Relaxed structures: HfPdSi

Films of HfPdSi with (010) faces were cut to different thicknesses. Each has the bulk's composition, and bare surfaces. The in-plane lattice was held at the bulk's, and all atoms relaxed.

The (010) surface of HfPdSi (Pnma), 5.8 Å film, relaxed in PBE (GPAW):
18
Lattice="7.6148 0 0 0 6.604 0 0 0 16.8916" pbc="T T F"
Si 0.983 1.736 6.408
Si 2.824 5.038 6.408
Pd 3.384 0.933 6.544
Pd 0.424 4.235 6.544
Hf 6.38 0.213 6.654
Hf 5.042 3.515 6.654
Si 4.709 1.519 8.446
Pd 7.117 2.295 8.446
Hf 2.392 3.161 8.446
Si 6.713 4.821 8.446
Pd 4.305 5.597 8.446
Hf 1.415 6.463 8.446
Hf 6.38 0.213 10.238
Hf 5.042 3.515 10.238
Pd 3.384 0.933 10.347
Pd 0.424 4.235 10.347
Si 0.983 1.736 10.484
Si 2.824 5.038 10.484

The (010) surface of HfPdSi (Pnma), 7.8 Å film, relaxed in PBE (GPAW):
24
Lattice="7.6148 0 0 0 6.604 0 0 0 18.8374" pbc="T T F"
Si 0.964 1.713 6.374
Si 2.844 5.015 6.374
Pd 3.372 0.912 6.563
Pd 0.435 4.214 6.563
Hf 6.361 0.244 6.681
Hf 5.061 3.546 6.681
Hf 2.427 3.139 8.364
Hf 1.381 6.441 8.364
Si 4.725 1.562 8.461
Pd 7.116 2.303 8.492
Si 6.697 4.864 8.461
Pd 4.307 5.605 8.492
Pd 3.308 0.999 10.346
Pd 0.499 4.301 10.346
Si 0.918 1.74 10.377
Si 2.89 5.042 10.377
Hf 6.234 0.163 10.474
Hf 5.188 3.465 10.474
Hf 2.554 3.058 12.157
Hf 1.254 6.36 12.157
Pd 7.18 2.39 12.274
Pd 4.243 5.692 12.274
Si 4.771 1.589 12.463
Si 6.651 4.891 12.463

The (010) surface of HfPdSi (Pnma), 9.7 Å film, relaxed in PBE (GPAW):
30
Lattice="7.6148 0 0 0 6.604 0 0 0 20.7832" pbc="T T F"
Si 0.994 1.727 6.369
Si 2.813 5.029 6.369
Pd 3.391 0.893 6.536
Pd 0.417 4.195 6.536
Hf 6.384 0.265 6.672
Hf 5.039 3.567 6.672
Si 4.707 1.556 8.439
Hf 2.409 3.154 8.383
Si 6.715 4.858 8.439
Hf 1.399 6.456 8.383
Pd 7.118 2.311 8.489
Pd 4.304 5.613 8.489
Hf 6.256 0.157 10.392
Pd 3.335 0.968 10.392
Si 0.955 1.708 10.392
Hf 5.166 3.459 10.392
Pd 0.472 4.27 10.392
Si 2.852 5.01 10.392
Si 4.707 1.556 12.344
Pd 7.118 2.311 12.294
Si 6.715 4.858 12.344
Pd 4.304 5.613 12.294
Hf 2.409 3.154 12.4
Hf 1.399 6.456 12.4
Hf 6.384 0.265 14.111
Hf 5.039 3.567 14.111
Pd 3.391 0.893 14.247
Pd 0.417 4.195 14.247
Si 0.994 1.727 14.415
Si 2.813 5.029 14.415
